Relaxed structures: HfZr2N3

In HfZr2N3, every Zr atom was replaced by Ti or V. Each began in the structure of HfZr2N3, and the atoms and the lattice relaxed within its symmetry.

HfZr2N3 (P-3m1), relaxed in PBE (SIESTA):
{"group": "P-3m1", "cell": {"a": 3.237, "c": 7.965}, "sites": [["Hf", "1b", 0, 0, 0.5], ["N", "1a", 0, 0, 0], ["N", "2d", "1/3", "2/3", 0.6605], ["Zr", "2d", "1/3", "2/3", 0.1659]]}

HfTi2N3 (P-3m1), relaxed in PBEsol (VASP):
{"group": "P-3m1", "cell": {"a": 3.059, "c": 7.423}, "sites": [["Hf", "1b", 0, 0, 0.5], ["N", "1a", 0, 0, 0], ["N", "2d", "1/3", "2/3", 0.6765], ["Ti", "2d", "1/3", "2/3", 0.1576]]}

HfV2N3 (P-3m1), held on the lattice of HfZr2N3, spin-polarized, relaxed in PBEsol (VASP):
{"group": "P-3m1", "cell": {"a": 3.201, "c": 7.877}, "sites": [["Hf", "1b", 0, 0, 0.5], ["N", "1a", 0, 0, 0], ["N", "2d", "1/3", "2/3", 0.66], ["V", "2d", "1/3", "2/3", 0.1221]]}
